Relaxed structures: InTe

Biaxial strain was applied to InTe in the (001) plane. Positive strain is tensile. The atoms and the rest of the lattice relaxed, so that the only stress is the imposed one.

InTe (Fm-3m), -1.2% biaxial strain in the (001) plane, relaxed in PBEsol (VASP):
{"group": "I4/mmm", "cell": {"a": 4.304, "c": 6.211}, "sites": [["In", "2a", 0, 0, 0], ["Te", "2b", 0, 0, 0.5]]}

InTe (Fm-3m), -2.4% biaxial strain in the (001) plane, relaxed in PBEsol (VASP):
{"group": "I4/mmm", "cell": {"a": 4.252, "c": 6.286}, "sites": [["In", "2a", 0, 0, 0], ["Te", "2b", 0, 0, 0.5]]}

InTe (Fm-3m), -3.6% biaxial strain in the (001) plane, relaxed in PBEsol (VASP):
{"group": "I4/mmm", "cell": {"a": 4.2, "c": 6.356}, "sites": [["In", "2a", 0, 0, 0], ["Te", "2b", 0, 0, 0.5]]}

InTe (Fm-3m), -3.6% biaxial strain in the (001) plane, other dimensions held, relaxed in PBEsol (VASP):
{"group": "I4/mmm", "cell": {"a": 4.2, "c": 6.161}, "sites": [["In", "2a", 0, 0, 0], ["Te", "2b", 0, 0, 0.5]]}
